Relaxed structures: KSbSeTe

In KSbSeTe, every K atom was replaced by Na, Rb, Cs or Tl. Each began in the structure of KSbSeTe, and the atoms and the lattice relaxed within its symmetry.

KSbSeTe (R3m), relaxed in PBEsol (VASP):
{"group": "R3m", "cell": {"a": 4.287, "c": 23.78}, "sites": [["K", "3a", 0, 0, 0.9992], ["Sb", "3a", 0, 0, 0.5124], ["Se", "3a", 0, 0, 0.2433], ["Te", "3a", 0, 0, 0.7712]]}

KSbSeTe (R3m), relaxed in r2SCAN (VASP):
{"group": "R3m", "cell": {"a": 4.337, "c": 23.928}, "sites": [["K", "3a", 0, 0, 0.0009], ["Sb", "3a", 0, 0, 0.4878], ["Se", "3a", 0, 0, 0.7566], ["Te", "3a", 0, 0, 0.2286]]}

NaSbSeTe (R3m), relaxed in HSE06 (VASP):
{"group": "R3m", "cell": {"a": 4.238, "c": 21.992}, "sites": [["Na", "3a", 0, 0, 0.9971], ["Sb", "3a", 0, 0, 0.5128], ["Se", "3a", 0, 0, 0.2512], ["Te", "3a", 0, 0, 0.7651]]}

NaSbSeTe (R3m), relaxed in r2SCAN (VASP):
{"group": "R3m", "cell": {"a": 4.257, "c": 21.892}, "sites": [["Na", "3a", 0, 0, 0.0029], ["Sb", "3a", 0, 0, 0.4872], ["Se", "3a", 0, 0, 0.7474], ["Te", "3a", 0, 0, 0.2362]]}

RbSbSeTe (R3m), relaxed in PBEsol (VASP):
{"group": "R3m", "cell": {"a": 4.315, "c": 24.628}, "sites": [["Rb", "3a", 0, 0, 0.9996], ["Sb", "3a", 0, 0, 0.5122], ["Se", "3a", 0, 0, 0.2403], ["Te", "3a", 0, 0, 0.7741]]}

RbSbSeTe (R3m), relaxed in r2SCAN (VASP):
{"group": "R3m", "cell": {"a": 4.368, "c": 24.868}, "sites": [["Rb", "3a", 0, 0, 0.0005], ["Sb", "3a", 0, 0, 0.488], ["Se", "3a", 0, 0, 0.7599], ["Te", "3a", 0, 0, 0.2255]]}

CsSbSeTe (R3m), relaxed in PBEsol (VASP):
{"group": "R3m", "cell": {"a": 4.338, "c": 25.644}, "sites": [["Cs", "3a", 0, 0, 0.9999], ["Sb", "3a", 0, 0, 0.5119], ["Se", "3a", 0, 0, 0.2373], ["Te", "3a", 0, 0, 0.7771]]}

CsSbSeTe (R3m), relaxed in r2SCAN (VASP):
{"group": "R3m", "cell": {"a": 4.393, "c": 26.046}, "sites": [["Cs", "3a", 0, 0, 0.0003], ["Sb", "3a", 0, 0, 0.4882], ["Se", "3a", 0, 0, 0.7633], ["Te", "3a", 0, 0, 0.222]]}

TlSbSeTe (R3m), relaxed in PBEsol (VASP):
{"group": "R3m", "cell": {"a": 4.283, "c": 22.617}, "sites": [["Sb", "3a", 0, 0, 0.488], ["Se", "3a", 0, 0, 0.7523], ["Te", "3a", 0, 0, 0.2321], ["Tl", "3a", 0, 0, 0.0015]]}

TlSbSeTe (R3m), relaxed in r2SCAN (VASP):
{"group": "R3m", "cell": {"a": 4.321, "c": 23.48}, "sites": [["Sb", "3a", 0, 0, 0.488], ["Se", "3a", 0, 0, 0.7531], ["Te", "3a", 0, 0, 0.2287], ["Tl", "3a", 0, 0, 0.0039]]}

RbSbSeTe (R3m), held on the lattice of KSbSeTe, relaxed in HSE06 (VASP):
{"group": "R3m", "cell": {"a": 4.317, "c": 24.002}, "sites": [["Rb", "3a", 0, 0, 0.0001], ["Sb", "3a", 0, 0, 0.4879], ["Se", "3a", 0, 0, 0.7594], ["Te", "3a", 0, 0, 0.2263]]}

RbSbSeTe (R3m), held on the lattice of KSbSeTe, relaxed in PBEsol (VASP):
{"group": "R3m", "cell": {"a": 4.287, "c": 23.781}, "sites": [["Rb", "3a", 0, 0, 0.9999], ["Sb", "3a", 0, 0, 0.5123], ["Se", "3a", 0, 0, 0.2416], ["Te", "3a", 0, 0, 0.7724]]}

RbSbSeTe (R3m), held on the lattice of KSbSeTe, relaxed in r2SCAN (VASP):
{"group": "R3m", "cell": {"a": 4.337, "c": 23.928}, "sites": [["Rb", "3a", 0, 0, 0.9998], ["Sb", "3a", 0, 0, 0.5122], ["Se", "3a", 0, 0, 0.2414], ["Te", "3a", 0, 0, 0.7728]]}
